Relaxed structures: NbWS3Se

In NbWS3Se, every Nb atom was replaced by V or Ta. Each began in the structure of NbWS3Se, and the atoms and the lattice relaxed within its symmetry.

VWS3Se (P3m1), spin-polarized, relaxed in rev-vdW-DF2 (VASP):
{"group": "P3m1", "cell": {"a": 3.203, "c": 12.231}, "sites": [["S", "1b", "1/3", "2/3", 0.3842], ["S", "1c", "2/3", "1/3", 0.6273], ["S", "1c", "2/3", "1/3", 0.8677], ["Se", "1b", "1/3", "2/3", 0.1158], ["V", "1b", "1/3", "2/3", 0.7473], ["W", "1c", "2/3", "1/3", 0.2577]]}

TaWS3Se (P3m1), relaxed in rev-vdW-DF2 (VASP):
{"group": "P3m1", "cell": {"a": 3.279, "c": 12.419}, "sites": [["S", "1b", "1/3", "2/3", 0.3797], ["S", "1c", "2/3", "1/3", 0.6205], ["S", "1c", "2/3", "1/3", 0.8751], ["Se", "1b", "1/3", "2/3", 0.1198], ["Ta", "1b", "1/3", "2/3", 0.7476], ["W", "1c", "2/3", "1/3", 0.2573]]}

VWS3Se (P3m1), held on the lattice of NbWS3Se, spin-polarized, relaxed in rev-vdW-DF2 (VASP):
{"group": "P3m1", "cell": {"a": 3.28, "c": 12.376}, "sites": [["S", "1b", "1/3", "2/3", 0.3805], ["S", "1c", "2/3", "1/3", 0.63], ["S", "1c", "2/3", "1/3", 0.8652], ["Se", "1b", "1/3", "2/3", 0.1194], ["V", "1b", "1/3", "2/3", 0.7474], ["W", "1c", "2/3", "1/3", 0.2576]]}
